Relaxed structures: Hf2SSe2Te

A uniaxial stress strained Hf2SSe2Te along [11-20]. Positive strain is tensile. Indices refer to the conventional cell of the ordered crystal (P3m1). The atoms and the rest of the lattice relaxed, so that the only stress is the imposed one.

Hf2SSe2Te (P3m1), relaxed in rVV10 (our DFT code):
{"group": "P3m1", "cell": {"a": 3.803, "c": 12.593}, "sites": [["Hf", "1a", 0, 0, 0.5145], ["Hf", "1a", 0, 0, 0.9821], ["S", "1b", "1/3", "2/3", 0.6229], ["Se", "1c", "2/3", "1/3", 0.3863], ["Se", "1c", "2/3", "1/3", 0.8601], ["Te", "1b", "1/3", "2/3", 0.1341]]}

Hf2SSe2Te (P3m1), relaxed in BEEF-vdW (VASP):
{"group": "P3m1", "cell": {"a": 3.788, "c": 13.487}, "sites": [["Hf", "1a", 0, 0, 0.5133], ["Hf", "1a", 0, 0, 0.9834], ["S", "1b", "1/3", "2/3", 0.6137], ["Se", "1c", "2/3", "1/3", 0.3946], ["Se", "1c", "2/3", "1/3", 0.8704], ["Te", "1b", "1/3", "2/3", 0.1246]]}

Hf2SSe2Te (P3m1), relaxed in HSE06+D3(BJ) (our DFT code):
{"group": "P3m1", "cell": {"a": 3.717, "c": 12.11}, "sites": [["Hf", "1a", 0, 0, 0.5125], ["Hf", "1a", 0, 0, 0.9841], ["S", "1b", "1/3", "2/3", 0.6252], ["Se", "1c", "2/3", "1/3", 0.3813], ["Se", "1c", "2/3", "1/3", 0.8582], ["Te", "1b", "1/3", "2/3", 0.1386]]}

Hf2SSe2Te (P3m1), -0.75% uniaxial strain along [11-20], relaxed in r2SCAN+D3(BJ) (our DFT code):
{"group": "Cm", "cell": {"a": 6.536, "b": 3.74, "c": 12.609, "beta": 90.16}, "sites": [["Hf", "2a", 0.0002, 0, 0.0173], ["Hf", "2a", 0.4998, 0.5, 0.4863], ["S", "2a", 0.1667, 0.5, 0.379], ["Se", "2a", 0.3332, 0, 0.137], ["Se", "2a", 0.3334, 0, 0.6116], ["Te", "2a", 0.1667, 0.5, 0.8688]]}

Hf2SSe2Te (P3m1), -0.75% uniaxial strain along [11-20], relaxed in rVV10 (our DFT code):
{"group": "Cm", "cell": {"a": 6.595, "b": 3.774, "c": 12.617, "beta": 90.16}, "sites": [["Hf", "2a", 0.0002, 0, 0.0179], ["Hf", "2a", 0.4998, 0.5, 0.4855], ["S", "2a", 0.1667, 0.5, 0.3768], ["Se", "2a", 0.3332, 0, 0.1401], ["Se", "2a", 0.3335, 0, 0.6138], ["Te", "2a", 0.1667, 0.5, 0.8658]]}

Hf2SSe2Te (P3m1), -0.75% uniaxial strain along [11-20], relaxed in BEEF-vdW (VASP):
{"group": "Cm", "cell": {"a": 6.568, "b": 3.759, "c": 13.512, "beta": 90.17}, "sites": [["Hf", "2a", 0.0003, 0, 0.0166], ["Hf", "2a", 0.4997, 0.5, 0.4867], ["S", "2a", 0.1665, 0.5, 0.386], ["Se", "2a", 0.3333, 0, 0.1299], ["Se", "2a", 0.3334, 0, 0.6055], ["Te", "2a", 0.1668, 0.5, 0.8752]]}

Hf2SSe2Te (P3m1), -0.75% uniaxial strain along [11-20], relaxed in HSE06+D3(BJ) (our DFT code):
{"group": "Cm", "cell": {"a": 6.447, "b": 3.689, "c": 12.122, "beta": 90.17}, "sites": [["Hf", "2a", 0.0003, 0, 0.0159], ["Hf", "2a", 0.4997, 0.5, 0.4874], ["S", "2a", 0.1667, 0.5, 0.3744], ["Se", "2a", 0.3333, 0, 0.1421], ["Se", "2a", 0.3334, 0, 0.6188], ["Te", "2a", 0.1667, 0.5, 0.8613]]}

Hf2SSe2Te (P3m1), +0.75% uniaxial strain along [11-20], relaxed in r2SCAN+D3(BJ) (our DFT code):
{"group": "Cm", "cell": {"a": 6.518, "b": 3.797, "c": 12.572, "beta": 90.16}, "sites": [["Hf", "2a", 0.0002, 0, 0.0173], ["Hf", "2a", 0.4999, 0.5, 0.4863], ["S", "2a", 0.3333, 0, 0.3796], ["Se", "2a", 0.1665, 0.5, 0.1365], ["Se", "2a", 0.1668, 0.5, 0.6112], ["Te", "2a", 0.3333, 0, 0.8691]]}

Hf2SSe2Te (P3m1), +0.75% uniaxial strain along [11-20], relaxed in rVV10 (our DFT code):
{"group": "Cm", "cell": {"a": 6.578, "b": 3.831, "c": 12.568, "beta": 90.16}, "sites": [["Hf", "2a", 0.0002, 0, 0.0178], ["Hf", "2a", 0.4998, 0.5, 0.4855], ["S", "2a", 0.3334, 0, 0.3773], ["Se", "2a", 0.1665, 0.5, 0.1396], ["Se", "2a", 0.1668, 0.5, 0.6136], ["Te", "2a", 0.3333, 0, 0.8661]]}

Hf2SSe2Te (P3m1), +0.75% uniaxial strain along [11-20], relaxed in BEEF-vdW (VASP):
{"group": "Cm", "cell": {"a": 6.552, "b": 3.816, "c": 13.477, "beta": 90.17}, "sites": [["Hf", "2a", 0.0002, 0, 0.0167], ["Hf", "2a", 0.4998, 0.5, 0.4865], ["S", "2a", 0.3333, 0, 0.3865], ["Se", "2a", 0.1666, 0.5, 0.1295], ["Se", "2a", 0.1669, 0.5, 0.6049], ["Te", "2a", 0.3333, 0, 0.8759]]}

Hf2SSe2Te (P3m1), +0.75% uniaxial strain along [11-20], relaxed in HSE06+D3(BJ) (our DFT code):
{"group": "Cm", "cell": {"a": 6.429, "b": 3.745, "c": 12.091, "beta": 90.17}, "sites": [["Hf", "2a", 0.0002, 0, 0.016], ["Hf", "2a", 0.4998, 0.5, 0.4874], ["S", "2a", 0.3333, 0, 0.375], ["Se", "2a", 0.1666, 0.5, 0.1416], ["Se", "2a", 0.1667, 0.5, 0.6183], ["Te", "2a", 0.3334, 0, 0.8617]]}

Hf2SSe2Te (P3m1), +1.5% uniaxial strain along [11-20], relaxed in r2SCAN+D3(BJ) (our DFT code):
{"group": "Cm", "cell": {"a": 6.509, "b": 3.825, "c": 12.553, "beta": 90.32}, "sites": [["Hf", "2a", 0.0005, 0, 0.0173], ["Hf", "2a", 0.4997, 0.5, 0.4863], ["S", "2a", 0.3333, 0, 0.3799], ["Se", "2a", 0.1665, 0.5, 0.1363], ["Se", "2a", 0.1668, 0.5, 0.611], ["Te", "2a", 0.3333, 0, 0.8693]]}

Hf2SSe2Te (P3m1), +1.5% uniaxial strain along [11-20], relaxed in rVV10 (our DFT code):
{"group": "Cm", "cell": {"a": 6.569, "b": 3.86, "c": 12.544, "beta": 90.33}, "sites": [["Hf", "2a", 0.0004, 0, 0.0178], ["Hf", "2a", 0.4996, 0.5, 0.4855], ["S", "2a", 0.3333, 0, 0.3776], ["Se", "2a", 0.1664, 0.5, 0.1394], ["Se", "2a", 0.167, 0.5, 0.6134], ["Te", "2a", 0.3333, 0, 0.8663]]}

Hf2SSe2Te (P3m1), +1.5% uniaxial strain along [11-20], relaxed in BEEF-vdW (VASP):
{"group": "Cm", "cell": {"a": 6.544, "b": 3.845, "c": 13.46, "beta": 90.34}, "sites": [["Hf", "2a", 0.0007, 0, 0.0168], ["Hf", "2a", 0.4994, 0.5, 0.4864], ["S", "2a", 0.333, 0, 0.3867], ["Se", "2a", 0.1667, 0.5, 0.1293], ["Se", "2a", 0.1669, 0.5, 0.6046], ["Te", "2a", 0.3334, 0, 0.8762]]}

Hf2SSe2Te (P3m1), +1.5% uniaxial strain along [11-20], relaxed in HSE06+D3(BJ) (our DFT code):
{"group": "Cm", "cell": {"a": 6.421, "b": 3.773, "c": 12.072, "beta": 90.35}, "sites": [["Hf", "2a", 0.0004, 0, 0.016], ["Hf", "2a", 0.4996, 0.5, 0.4874], ["S", "2a", 0.3333, 0, 0.3753], ["Se", "2a", 0.1665, 0.5, 0.1414], ["Se", "2a", 0.1668, 0.5, 0.6181], ["Te", "2a", 0.3334, 0, 0.8619]]}

Hf2SSe2Te (P3m1), +1.5% uniaxial strain along [11-20], relaxed in rev-vdW-DF2 (CP2K):
{"group": "Cm", "cell": {"a": 6.494, "b": 3.816, "c": 12.547, "beta": 90.35}, "sites": [["Hf", "2a", 0.0004, 0, 0.0188], ["Hf", "2a", 0.4998, 0.5, 0.4845], ["S", "2a", 0.3333, 0, 0.3767], ["Se", "2a", 0.1664, 0.5, 0.1402], ["Se", "2a", 0.1671, 0.5, 0.6118], ["Te", "2a", 0.333, 0, 0.868]]}

Hf2SSe2Te (P3m1), +1.5% uniaxial strain along [11-20], other dimensions held, relaxed in r2SCAN+D3(BJ) (our DFT code):
{"group": "Cm", "cell": {"a": 6.527, "b": 3.825, "c": 12.59, "beta": 90.0}, "sites": [["Hf", "2a", 0, 0, 0.9827], ["Hf", "2a", 0.0001, 0, 0.5137], ["S", "2a", 0.3346, 0, 0.6197], ["Se", "2a", 0.165, 0.5, 0.8642], ["Se", "2a", 0.1661, 0.5, 0.3895], ["Te", "2a", 0.3341, 0, 0.1302]]}

Hf2SSe2Te (P3m1), +1.5% uniaxial strain along [11-20], other dimensions held, relaxed in rVV10 (our DFT code):
{"group": "Cm", "cell": {"a": 6.586, "b": 3.86, "c": 12.593, "beta": 90.0}, "sites": [["Hf", "2a", 0, 0, 0.9822], ["Hf", "2a", 0.4999, 0.5, 0.5144], ["S", "2a", 0.3346, 0, 0.6218], ["Se", "2a", 0.1651, 0.5, 0.8613], ["Se", "2a", 0.1662, 0.5, 0.3871], ["Te", "2a", 0.3342, 0, 0.1331]]}

Hf2SSe2Te (P3m1), +1.5% uniaxial strain along [11-20], other dimensions held, relaxed in BEEF-vdW (VASP):
{"group": "Cm", "cell": {"a": 6.561, "b": 3.845, "c": 13.493, "beta": 90.0}, "sites": [["Hf", "2a", 0.0018, 0, 0.5133], ["Hf", "2a", 0.4983, 0.5, 0.9835], ["S", "2a", 0.3364, 0, 0.6126], ["Se", "2a", 0.1632, 0.5, 0.8715], ["Se", "2a", 0.1679, 0.5, 0.3955], ["Te", "2a", 0.3324, 0, 0.1235]]}

Hf2SSe2Te (P3m1), +1.5% uniaxial strain along [11-20], other dimensions held, relaxed in HSE06+D3(BJ) (our DFT code):
{"group": "Cm", "cell": {"a": 6.438, "b": 3.773, "c": 12.111, "beta": 90.0}, "sites": [["Hf", "2a", 0, 0, 0.5126], ["Hf", "2a", 0.5, 0.5, 0.9841], ["S", "2a", 0.3347, 0, 0.6242], ["Se", "2a", 0.165, 0.5, 0.8592], ["Se", "2a", 0.1661, 0.5, 0.3823], ["Te", "2a", 0.3343, 0, 0.1376]]}
